Crystal record: MgWO4 (P21/c)

This crystal was derived from ZnMoO4 (P21/c) by replacing Zn by Mg, then replacing Mo by W.

How was it computed?
We optimised the atoms and lattice with plane-wave HSE06 in our DFT code, keeping the symmetry. For comparison we relaxed it with r2SCAN (our DFT code) and r2SCAN+rVV10 (our DFT code).

Computing times, on virtual CPUs of a shared AMD EPYC server
Method | k-points | One run
HSE06 (our DFT code) | 4×2×2 | 2.1 min on 4 CPUs
r2SCAN (our DFT code) | 4×2×2 | 71 s on 2 CPUs
r2SCAN+rVV10 (our DFT code) | 4×2×2 | 61 s on 8 CPUs
r2SCANh+SOC (our DFT code) | 3×2×2 | 3.7 min on 16 CPUs
One run is the wall time to compute the 24-atom cell from scratch, at fixed geometry with those k-points, plus any analysis of its bands, orbitals and charges, which differs between methods. Semilocal runs correct the energies, forces and stresses of r2SCANh+SOC (our DFT code) for a coarse k-mesh, and a single run's time leaves them out.

Spin-orbit coupling is left out of the properties listed below, though the crystal holds W.

Where are the atoms?
data_MgWO4
_symmetry_space_group_name_H-M 'P21/c'
_symmetry_Int_Tables_number 14
_cell_length_a 6.059
_cell_length_b 10.318
_cell_length_c 11.939
_cell_angle_alpha 90
_cell_angle_beta 120.41
_cell_angle_gamma 90
loop_
_atom_site_label
_atom_site_fract_x
_atom_site_fract_y
_atom_site_fract_z
O1 0.4736 0.2602 0.2288
O2 0.0001 0.7963 0.0067
O3 0.2048 0.0218 0.2042
O4 0.004 0.7642 0.272
Mg1 0.1867 0.834 0.1916
W1 0.1689 0.1879 0.1639

What is known of its stability?
At 0 K, HSE06 finds no imaginary vibration at the zone centre.

What does the calculation predict?
Property | HSE06 | r2SCAN | r2SCAN+rVV10
Band gap (eV) | 6.67 | 5.68 | 5.67
Formation energy (eV/atom) | −2.434 | −2.547 | −2.516
Volume per atom (Å³) | 26.82 | 26.90 | 26.79
Harmonic-mean electron mass (m_e) | n/a | n/a | 2.273

In HSE06 the gap is direct. In VASP, PBEsol gives a harmonic-mean electron mass of 3.090 m_e (while in our DFT code it gives 2.801 m_e). GAM in the program VASP disagrees on the harmonic-mean electron mass, giving 0.812 m_e. The machine-learned potential PET-MAD-S 1.6 has no result, as it relaxes the crystal to another structure.

What has been measured?
A sample of this composition has been made, with a cell that fits P2/c (Ruiz-Fuertes et al., 2010).